Tetragonal LiCuSc2S4 from first principles

LiCuSc2S4 was modelled from LiCuAl2Se4 (I-42m) by replacing Al by Sc, then replacing Se by S.

HSE06: hybrid DFT (our DFT code), gave the structure
r2SCAN: meta-GGA DFT (our DFT code), relaxed for itself
SevenNet-0: machine-learned potential, relaxed for itself
mBJ: DFT with a model potential (VASP), at the HSE06 geometry

Computing times, on virtual CPUs of a shared AMD EPYC server
Method | k-points | One run
HSE06 (our DFT code) | 6×6×6 | 63 s on 4 CPUs
r2SCAN (our DFT code) | 6×6×6 | 52 s on 1 CPU
mBJ (VASP) | 6×6×6 | not given
MVS (VASP) | 6×6×6 | not given
HSE12 (our DFT code) | 3×3×3 | 53 s on 1 CPU
SevenNet-0 | n/a | under 1 s on 1 CPU
One run is the wall time to compute the 8-atom cell from scratch, at fixed geometry with those k-points, plus any analysis of its bands, orbitals and charges, which differs between methods. Semilocal runs correct the energies, forces and stresses of HSE12 (our DFT code) for a coarse k-mesh, and a single run's time leaves them out.

The formation energy's elemental references include the S8 molecule.

The crystal is tetragonal (I-42m). Its primitive cell in POSCAR format:
LiCuSc2S4
1.0
-2.842 2.842 5.4348
2.842 -2.842 5.4348
2.842 2.842 -5.4348
Li Sc Cu S
1 2 1 4
Direct
0 0 0
0.25 0.75 0.5
0.75 0.25 0.5
0.5 0.5 0
0.1346 0.6224 0
0.3776 0.3776 0.5121
0.6224 0.1346 0
0.8654 0.8654 0.4879

Li has 4 S at 2.45 Å; Sc has 4 S at 2.45 Å; Cu has 4 S at 2.36 Å.

At 0 K, HSE06 finds no imaginary vibration at the zone centre.

Property | Method and value
Band gap (eV) | HSE06 gives 2.88, r2SCAN gives 1.92, mBJ gives 1.88
Formation energy (eV/atom) | HSE06 gives −1.572, r2SCAN gives −1.604, SevenNet-0 gives −1.366
Volume per atom (Å³) | HSE06 gives 21.95, r2SCAN gives 21.74, SevenNet-0 gives 22.32
Bulk modulus (GPa) | SevenNet-0 gives 50
Harmonic-mean electron mass (m_e) | r2SCAN gives 1.345, mBJ gives 1.492
Harmonic-mean hole mass (m_e) | r2SCAN gives 2.58
Shear modulus (GPa) | SevenNet-0 gives 15
Debye temperature from elasticity (K) | SevenNet-0 gives 283
Highest TO phonon at Γ (cm⁻¹) | HSE06 gives 348, r2SCAN gives 349, SevenNet-0 gives 315

In HSE06 the gap is nearly direct.